Crystal record: Sc6AsPS4 (Pmmm)

Sc6AsPS4 was derived from Sc3AsS2 (Immm) by making a 1 + 1 superlattice of As and P (001) planes ({110} on the underlying cubic axes).

How was it computed?
r2SCAN: meta-GGA DFT (VASP), gave the structure
PBEsol: plane-wave DFT (VASP), relaxed for itself
PET-OMat-S: machine-learned potential, relaxed for itself

Computing times, on virtual CPUs of a shared Intel Xeon server
Method | k-points | One run
r2SCAN (VASP) | 9×6×3 | not given
r2SCAN (GPAW) | 9×6×3 | 23 min on 8 CPUs
PBEsol (VASP) | 9×6×3 | not given
PET-OMat-S | n/a | under 1 s on 1 CPU
One run is the wall time to compute the 12-atom cell from scratch, at fixed geometry with those k-points, plus any analysis of its bands, orbitals and charges, which differs between methods.

The formation energy's elemental references include orthorhombic P and the S8 molecule. The density of states is a broadened average over interpolated bands, and can be 20% or more from the value at the Fermi level itself.

What does the calculation predict?
Property | r2SCAN | PBEsol | PET-OMat-S
Formation energy (eV/atom) | −1.994 | −1.850 | −1.757
Volume per atom (Å³) | 18.46 | 17.76 | 18.47
Bulk modulus (GPa) | n/a | n/a | 94
Density of states within 0.4 eV of E_F (states/eV per atom) | 0.44 | 0.42 | n/a

It has no band gap in r2SCAN, and the states at the Fermi level are mainly Sc d.

What is known of its stability?
At 0 K, PET-OMat-S finds no imaginary vibration in a supercell of 48 atoms.

Where are the atoms?
data_Sc6AsPS4
_symmetry_space_group_name_H-M 'Pmmm'
_symmetry_Int_Tables_number 47
_cell_length_a 3.739
_cell_length_b 5.276
_cell_length_c 11.228
_cell_angle_alpha 90
_cell_angle_beta 90
_cell_angle_gamma 90
loop_
_atom_site_label
_atom_site_fract_x
_atom_site_fract_y
_atom_site_fract_z
S1 0.5 0 0.1658
S2 0 0.5 0.3312
Sc1 0 0 0
Sc2 0.5 0.5 0.5
Sc3 0 0 0.3315
Sc4 0.5 0.5 0.1599
P1 0 0.5 0
As1 0.5 0 0.5